Relaxed structures: GaTe

Biaxial strain was applied to a sheet of GaTe in its plane. Positive strain is tensile. Only the atoms relaxed in the strained cells.

A sheet of GaTe, -0.75% biaxial strain in its plane, relaxed in PBE (GPAW):
4
Lattice="4.097 0 0 -2.0485 3.5481 0 0 0 17.9946" pbc="T T F"
Te 0 2.365 6.47
Ga 0 0 7.759
Ga 0 0 10.232
Te 0 2.365 11.522

A sheet of GaTe, -0.75% biaxial strain in its plane, relaxed in PBE+D3(BJ) (VASP):
4
Lattice="4.0482 0 0 -2.0241 3.5058 0 0 0 17.9946" pbc="T T F"
Te 0 2.337 6.478
Ga 0 0 7.776
Ga 0 0 10.216
Te 0 2.337 11.514

A sheet of GaTe, -0.75% biaxial strain in its plane, relaxed in r2SCAN (VASP):
4
Lattice="4.0559 0 0 -2.0279 3.5125 0 0 0 17.9946" pbc="T T F"
Te 0 2.342 6.508
Ga 0 0 7.78
Ga 0 0 10.212
Te 0 2.342 11.483

A sheet of GaTe, -0.75% biaxial strain in its plane, relaxed in rev-vdW-DF2 (CP2K):
4
Lattice="4.0937 0 0 -2.0469 3.5453 0 0 0 17.9946" pbc="T T F"
Te 0 2.364 6.459
Ga 0 0 7.768
Ga 0 0 10.224
Te 0 2.364 11.533

A sheet of GaTe, +0.75% biaxial strain in its plane, relaxed in PBE (GPAW):
4
Lattice="4.1589 0 0 -2.0794 3.6017 0 0 0 17.9946" pbc="T T F"
Te 0 2.401 6.497
Ga 0 0 7.758
Ga 0 0 10.234
Te 0 2.401 11.495

A sheet of GaTe, +0.75% biaxial strain in its plane, relaxed in PBE+D3(BJ) (VASP):
4
Lattice="4.1094 0 0 -2.0547 3.5588 0 0 0 17.9946" pbc="T T F"
Te 0 2.373 6.504
Ga 0 0 7.773
Ga 0 0 10.218
Te 0 2.373 11.488

A sheet of GaTe, +0.75% biaxial strain in its plane, relaxed in r2SCAN (VASP):
4
Lattice="4.1172 0 0 -2.0586 3.5656 0 0 0 17.9946" pbc="T T F"
Te 0 2.377 6.534
Ga 0 0 7.778
Ga 0 0 10.214
Te 0 2.377 11.458

A sheet of GaTe, +0.75% biaxial strain in its plane, relaxed in rev-vdW-DF2 (CP2K):
4
Lattice="4.1556 0 0 -2.0778 3.5989 0 0 0 17.9946" pbc="T T F"
Te 0 2.399 6.485
Ga 0 0 7.766
Ga 0 0 10.226
Te 0 2.399 11.507

A sheet of GaTe, +1.5% biaxial strain in its plane, relaxed in PBE (GPAW):
4
Lattice="4.1898 0 0 -2.0949 3.6285 0 0 0 17.9946" pbc="T T F"
Te 0 2.419 6.51
Ga 0 0 7.757
Ga 0 0 10.235
Te 0 2.419 11.481

A sheet of GaTe, +1.5% biaxial strain in its plane, relaxed in PBE+D3(BJ) (VASP):
4
Lattice="4.14 0 0 -2.07 3.5853 0 0 0 17.9946" pbc="T T F"
Te 0 2.39 6.517
Ga 0 0 7.772
Ga 0 0 10.219
Te 0 2.39 11.475

A sheet of GaTe, +1.5% biaxial strain in its plane, relaxed in rev-vdW-DF2 (CP2K):
4
Lattice="4.1865 0 0 -2.0933 3.6256 0 0 0 17.9946" pbc="T T F"
Te 0 2.417 6.498
Ga 0 0 7.765
Ga 0 0 10.227
Te 0 2.417 11.494
